Relaxed structures: Gd2Ni8SiGe

In Gd2Ni8SiGe, every Si atom was replaced by Al, Ga, Sn or Pb. Each began in the structure of Gd2Ni8SiGe, and the atoms and the lattice relaxed within its symmetry.

Gd2Ni8SiGe (Immm), spin-polarized, relaxed in r2SCAN:
{"group": "Immm", "cell": {"a": 5.038, "b": 7.897, "c": 8.227}, "sites": [["Gd", "4g", 0, 0.2484, 0], ["Ge", "2c", 0, 0, 0.5], ["Ni", "8l", 0, 0.2517, 0.3383], ["Ni", "8m", 0.2499, 0, 0.2445], ["Si", "2b", 0, 0.5, 0.5]]}

Gd2Ni8AlGe (Immm), spin-polarized, relaxed in r2SCAN:
{"group": "Immm", "cell": {"a": 5.016, "b": 7.958, "c": 8.355}, "sites": [["Al", "2b", 0, 0.5, 0.5], ["Gd", "4g", 0, 0.2511, 0], ["Ge", "2c", 0, 0, 0.5], ["Ni", "8l", 0, 0.2502, 0.3327], ["Ni", "8m", 0.2482, 0.5, 0.2488]]}

Gd2Ni8GaGe (Immm), spin-polarized, relaxed in r2SCAN:
{"group": "Immm", "cell": {"a": 5.005, "b": 7.96, "c": 8.357}, "sites": [["Ga", "2b", 0, 0.5, 0.5], ["Gd", "4g", 0, 0.25, 0], ["Ge", "2c", 0, 0, 0.5], ["Ni", "8l", 0, 0.2502, 0.3322], ["Ni", "8m", 0.2481, 0.5, 0.2476]]}

Gd2Ni8SnGe (Immm), spin-polarized, relaxed in r2SCAN:
{"group": "Immm", "cell": {"a": 5.015, "b": 8.098, "c": 8.567}, "sites": [["Gd", "4g", 0, 0.24, 0], ["Ge", "2b", 0, 0.5, 0.5], ["Ni", "8l", 0, 0.2532, 0.3239], ["Ni", "8m", 0.2498, 0, 0.2401], ["Sn", "2c", 0, 0, 0.5]]}

Gd2Ni8PbGe (Immm), spin-polarized, relaxed in r2SCAN:
{"group": "Immm", "cell": {"a": 4.993, "b": 8.158, "c": 8.694}, "sites": [["Gd", "4g", 0, 0.2641, 0], ["Ge", "2c", 0, 0, 0.5], ["Ni", "8l", 0, 0.2464, 0.3179], ["Ni", "8m", 0.2491, 0.5, 0.2344], ["Pb", "2b", 0, 0.5, 0.5]]}
